Relaxed structures: InTe

In InTe, every In atom was replaced by Al, Zn or Bi. Each began in the structure of InTe, and the atoms and the lattice relaxed within its symmetry.

InTe (Fm-3m), relaxed in PBEsol (GPAW):
{"group": "Fm-3m", "cell": {"a": 6.14}, "sites": [["In", "4a", 0, 0, 0], ["Te", "4b", 0, 0, 0.5]]}

InTe (Fm-3m), relaxed in rev-vdW-DF2 (Quantum ESPRESSO):
{"group": "Fm-3m", "cell": {"a": 6.239}, "sites": [["In", "4a", 0, 0, 0], ["Te", "4b", 0, 0, 0.5]]}

InTe (Fm-3m), relaxed in BEEF-vdW (VASP):
{"group": "Fm-3m", "cell": {"a": 6.369}, "sites": [["In", "4a", 0, 0, 0], ["Te", "4b", 0, 0, 0.5]]}

InTe (Fm-3m), relaxed in r2SCAN (GPAW):
{"group": "Fm-3m", "cell": {"a": 6.212}, "sites": [["In", "4a", 0, 0, 0], ["Te", "4b", 0, 0, 0.5]]}

InTe (Fm-3m), relaxed in N12-SX (VASP):
{"group": "Fm-3m", "cell": {"a": 6.18}, "sites": [["In", "4a", 0, 0, 0], ["Te", "4b", 0, 0, 0.5]]}

AlTe (Fm-3m), relaxed in PBEsol (GPAW):
{"group": "Fm-3m", "cell": {"a": 5.787}, "sites": [["Al", "4a", 0, 0, 0], ["Te", "4b", 0, 0, 0.5]]}

AlTe (Fm-3m), relaxed in BEEF-vdW (VASP):
{"group": "Fm-3m", "cell": {"a": 5.894}, "sites": [["Al", "4a", 0, 0, 0], ["Te", "4b", 0, 0, 0.5]]}

AlTe (Fm-3m), relaxed in HSE06 (VASP):
{"group": "Fm-3m", "cell": {"a": 5.81}, "sites": [["Al", "4a", 0, 0, 0], ["Te", "4b", 0, 0, 0.5]]}

AlTe (Fm-3m), relaxed in N12-SX (VASP):
{"group": "Fm-3m", "cell": {"a": 5.749}, "sites": [["Al", "4a", 0, 0, 0], ["Te", "4b", 0, 0, 0.5]]}

ZnTe (Fm-3m), unstable to distortion according to a learned potential, relaxed in PBEsol (GPAW):
{"group": "Fm-3m", "cell": {"a": 5.649}, "sites": [["Te", "4b", 0, 0, 0.5], ["Zn", "4a", 0, 0, 0]]}

ZnTe (Fm-3m), unstable to distortion according to a learned potential, relaxed in BEEF-vdW (VASP):
{"group": "Fm-3m", "cell": {"a": 5.837}, "sites": [["Te", "4b", 0, 0, 0.5], ["Zn", "4a", 0, 0, 0]]}

ZnTe (Fm-3m), unstable to distortion according to a learned potential, relaxed in N12-SX (VASP):
{"group": "Fm-3m", "cell": {"a": 5.677}, "sites": [["Te", "4b", 0, 0, 0.5], ["Zn", "4a", 0, 0, 0]]}

BiTe (Fm-3m), relaxed in PBEsol (GPAW):
{"group": "Fm-3m", "cell": {"a": 6.387}, "sites": [["Bi", "4a", 0, 0, 0], ["Te", "4b", 0, 0, 0.5]]}

BiTe (Fm-3m), relaxed in rev-vdW-DF2 (Quantum ESPRESSO):
{"group": "Fm-3m", "cell": {"a": 6.461}, "sites": [["Bi", "4a", 0, 0, 0], ["Te", "4b", 0, 0, 0.5]]}

BiTe (Fm-3m), relaxed in BEEF-vdW (VASP):
{"group": "Fm-3m", "cell": {"a": 6.57}, "sites": [["Bi", "4a", 0, 0, 0], ["Te", "4b", 0, 0, 0.5]]}

BiTe (Fm-3m), relaxed in N12-SX (VASP):
{"group": "Fm-3m", "cell": {"a": 6.419}, "sites": [["Bi", "4a", 0, 0, 0], ["Te", "4b", 0, 0, 0.5]]}

AlTe (Fm-3m), held on the lattice of InTe, relaxed in PBEsol (GPAW):
{"group": "Fm-3m", "cell": {"a": 6.14}, "sites": [["Al", "4a", 0, 0, 0], ["Te", "4b", 0, 0, 0.5]]}

AlTe (Fm-3m), held on the lattice of InTe, relaxed in BEEF-vdW (VASP):
{"group": "Fm-3m", "cell": {"a": 6.369}, "sites": [["Al", "4a", 0, 0, 0], ["Te", "4b", 0, 0, 0.5]]}

AlTe (Fm-3m), held on the lattice of InTe, relaxed in r2SCAN (GPAW):
{"group": "Fm-3m", "cell": {"a": 6.212}, "sites": [["Al", "4a", 0, 0, 0], ["Te", "4b", 0, 0, 0.5]]}

AlTe (Fm-3m), held on the lattice of InTe, relaxed in HSE06 (VASP):
{"group": "Fm-3m", "cell": {"a": 6.207}, "sites": [["Al", "4a", 0, 0, 0], ["Te", "4b", 0, 0, 0.5]]}

AlTe (Fm-3m), held on the lattice of InTe, relaxed in N12-SX (VASP):
{"group": "Fm-3m", "cell": {"a": 6.18}, "sites": [["Al", "4a", 0, 0, 0], ["Te", "4b", 0, 0, 0.5]]}
